Relaxed structures: CuIrS2

Films of CuIrS2 with (100) faces were cut to different thicknesses. Each has the bulk's composition, and bare surfaces. Indices refer to the conventional cell of the ordered crystal (P2/m). The in-plane lattice was held at the bulk's, and all atoms relaxed.

CuIrS2 (P2/m), relaxed in PBEsol (GPAW):
{"group": "P2/m", "cell": {"a": 6.103, "b": 3.573, "c": 6.264, "beta": 104.82}, "sites": [["Cu", "2m", 0.4426, 0, 0.1912], ["Ir", "1a", 0, 0, 0], ["Ir", "1f", 0, 0.5, 0.5], ["S", "2m", 0.1906, 0, 0.7143], ["S", "2n", 0.2036, 0.5, 0.2259]]}

CuIrS2 (P2/m), relaxed in r2SCAN (VASP):
{"group": "P2/m", "cell": {"a": 6.179, "b": 3.587, "c": 6.29, "beta": 104.92}, "sites": [["Cu", "2m", 0.4442, 0, 0.1959], ["Ir", "1a", 0, 0, 0], ["Ir", "1f", 0, 0.5, 0.5], ["S", "2m", 0.1933, 0, 0.7158], ["S", "2n", 0.2057, 0.5, 0.2271]]}

The (100) surface of CuIrS2 (P2/m), 5.9 Å film, relaxed in HSE06 (VASP):
8
Lattice="3.5729 0 0 0 6.2715 0 0 0 18.2227" pbc="T T F"
Cu 0 4.901 6.585
S 0 0.529 7.92
S 1.786 3.664 7.877
Ir 1.786 1.573 9.111
Ir 0 4.708 9.111
S 0 2.617 10.303
S 1.786 5.753 10.345
Cu 0 4.516 11.637

The (100) surface of CuIrS2 (P2/m), 5.9 Å film, relaxed in PBEsol (GPAW):
8
Lattice="3.573 0 0 0 6.2643 0 0 0 18.2227" pbc="T T F"
Cu 0 4.902 6.633
S 0 0.528 7.935
S 1.786 3.67 7.876
Ir 1.786 1.571 9.111
Ir 0 4.703 9.111
S 0 2.614 10.288
S 1.786 5.736 10.347
Cu 0 4.504 11.59

The (100) surface of CuIrS2 (P2/m), 5.9 Å film, relaxed in r2SCAN (VASP):
8
Lattice="3.5868 0 0 0 6.2904 0 0 0 18.2227" pbc="T T F"
Cu 0 4.923 6.623
S 1.793 3.684 7.847
S 0 0.532 7.906
Ir 1.793 1.577 9.111
Ir 0 4.723 9.111
S 0 2.622 10.317
S 1.793 5.762 10.376
Cu 0 4.522 11.6

The (100) surface of CuIrS2 (P2/m), 11.8 Å film, relaxed in HSE06 (VASP):
16
Lattice="3.5729 0 0 0 6.2715 0 0 0 24.1228" pbc="T T F"
Cu 0 4.86 6.577
S 0 0.537 7.824
S 1.786 3.762 7.835
Ir 1.786 1.618 8.963
Ir 0 4.792 9.143
S 0 2.627 10.155
S 1.786 5.927 10.257
Cu 0 5.55 11.796
Cu 0 2.304 12.327
S 1.786 1.927 13.866
S 0 5.226 13.967
Ir 0 3.062 14.98
Ir 1.786 6.235 15.16
S 0 1.046 16.299
S 1.786 4.092 16.288
Cu 0 2.994 17.546

The (100) surface of CuIrS2 (P2/m), 11.8 Å film, relaxed in PBEsol (GPAW):
16
Lattice="3.573 0 0 0 6.2643 0 0 0 24.1228" pbc="T T F"
Cu 0 4.847 6.752
S 0 0.564 7.909
S 1.786 3.809 7.9
Ir 1.786 1.662 9.007
Ir 0 4.855 9.278
S 0 2.654 10.2
S 1.786 6.002 10.335
Cu 0 5.724 11.809
Cu 0 2.12 12.314
S 1.786 1.843 13.787
S 0 5.191 13.922
Ir 0 2.99 14.845
Ir 1.786 6.183 15.116
S 0 1.016 16.214
S 1.786 4.036 16.223
Cu 0 2.998 17.371

The (100) surface of CuIrS2 (P2/m), 11.8 Å film, relaxed in r2SCAN (VASP):
16
Lattice="3.5868 0 0 0 6.2904 0 0 0 24.1228" pbc="T T F"
Cu 0 4.848 6.69
S 0 0.552 7.845
S 1.793 3.798 7.826
Ir 1.793 1.647 8.982
Ir 0 4.85 9.226
S 0 2.652 10.195
S 1.793 5.995 10.32
Cu 0 5.696 11.803
Cu 0 2.181 12.319
S 1.793 1.883 13.803
S 0 5.225 13.928
Ir 0 3.027 14.896
Ir 1.793 6.23 15.14
S 0 1.035 16.278
S 1.793 4.08 16.297
Cu 0 3.029 17.433

The (100) surface of CuIrS2 (P2/m), 17.7 Å film, relaxed in HSE06 (VASP):
24
Lattice="3.5729 0 0 0 6.2715 0 0 0 30.0228" pbc="T T F"
Cu 0 4.853 6.494
S 0 0.531 7.746
S 1.786 3.745 7.752
Ir 1.786 1.607 8.895
Ir 0 4.777 9.054
S 0 2.624 10.084
S 1.786 5.902 10.175
Cu 0 5.403 11.69
Cu 0 2.497 12.282
S 1.786 2.053 13.811
S 0 5.234 13.867
Ir 1.786 0.01 15.011
Ir 0 3.145 15.011
S 0 1.057 16.156
S 1.786 4.238 16.211
Cu 0 3.794 17.741
Cu 0 0.888 18.332
S 1.786 0.388 19.848
S 0 3.667 19.939
Ir 0 1.514 20.969
Ir 1.786 4.684 21.128
S 1.786 2.546 22.271
S 0 5.76 22.276
Cu 0 1.437 23.528

The (100) surface of CuIrS2 (P2/m), 17.7 Å film, relaxed in PBEsol (GPAW):
24
Lattice="3.573 0 0 0 6.2643 0 0 0 30.0228" pbc="T T F"
Cu 0 4.758 6.71
S 0 0.473 7.892
S 1.786 3.696 7.863
Ir 1.786 1.557 9.017
Ir 0 4.744 9.229
S 0 2.57 10.19
S 1.786 5.864 10.316
Cu 0 5.243 11.757
Cu 0 2.565 12.366
S 1.786 2.047 13.803
S 0 5.225 13.9
Ir 1.786 0.01 15.011
Ir 0 3.142 15.011
S 0 1.058 16.122
S 1.786 4.237 16.22
Cu 0 3.718 17.656
Cu 0 1.04 18.266
S 1.786 0.419 19.707
S 0 3.713 19.833
Ir 0 1.539 20.794
Ir 1.786 4.726 21.006
S 0 5.81 22.131
S 1.786 2.587 22.16
Cu 0 1.525 23.313

The (100) surface of CuIrS2 (P2/m), 17.7 Å film, relaxed in r2SCAN (VASP):
24
Lattice="3.5868 0 0 0 6.2904 0 0 0 30.0228" pbc="T T F"
Cu 0 4.799 6.627
S 0 0.498 7.795
S 1.793 3.724 7.76
Ir 1.793 1.58 8.955
Ir 0 4.778 9.154
S 0 2.603 10.152
S 1.793 5.9 10.267
Cu 0 5.312 11.721
Cu 0 2.542 12.328
S 1.793 2.054 13.778
S 0 5.247 13.867
Ir 1.793 0.01 15.011
Ir 0 3.155 15.011
S 0 1.063 16.156
S 1.793 4.256 16.245
Cu 0 3.767 17.695
Cu 0 0.997 18.302
S 1.793 0.41 19.756
S 0 3.707 19.871
Ir 0 1.531 20.869
Ir 1.793 4.729 21.068
S 0 5.812 22.227
S 1.793 2.585 22.262
Cu 0 1.511 23.396
